Relaxed structures: TiNbAl6

In TiNbAl6, every Ti atom was replaced by Zr or Mo. Each began in the structure of TiNbAl6, and the atoms and the lattice relaxed within its symmetry.

TiNbAl6 (C2/m), relaxed in AM05 (VASP):
{"group": "C2/m", "cell": {"a": 9.382, "b": 3.813, "c": 7.633, "beta": 114.06}, "sites": [["Al", "4i", 0.0011, 0.5, 0.2531], ["Al", "4i", 0.249, 0.5, 0.6247], ["Al", "4i", 0.2496, 0, 0.8747], ["Nb", "2a", 0, 0, 0], ["Ti", "2c", 0, 0, 0.5]]}

ZrNbAl6 (C2/m), relaxed in PBEsol (our DFT code):
{"group": "C2/m", "cell": {"a": 9.588, "b": 3.869, "c": 7.751, "beta": 113.83}, "sites": [["Al", "4i", 0.0017, 0.5, 0.2448], ["Al", "4i", 0.2488, 0.5, 0.1219], ["Al", "4i", 0.249, 0, 0.3709], ["Nb", "2a", 0, 0, 0], ["Zr", "2c", 0, 0, 0.5]]}

ZrNbAl6 (C2/m), relaxed in AM05 (VASP):
{"group": "C2/m", "cell": {"a": 9.576, "b": 3.868, "c": 7.747, "beta": 113.85}, "sites": [["Al", "4i", 0.0018, 0.5, 0.2449], ["Al", "4i", 0.2488, 0.5, 0.1218], ["Al", "4i", 0.249, 0, 0.3709], ["Nb", "2a", 0, 0, 0], ["Zr", "2c", 0, 0, 0.5]]}

MoNbAl6 (C2/m), spin-polarized, relaxed in AM05 (VASP):
{"group": "C2/m", "cell": {"a": 9.214, "b": 3.865, "c": 7.482, "beta": 113.98}, "sites": [["Al", "4i", 0.0016, 0.5, 0.7436], ["Al", "4i", 0.2488, 0, 0.3762], ["Al", "4i", 0.2498, 0.5, 0.1266], ["Mo", "2c", 0, 0, 0.5], ["Nb", "2a", 0, 0, 0]]}
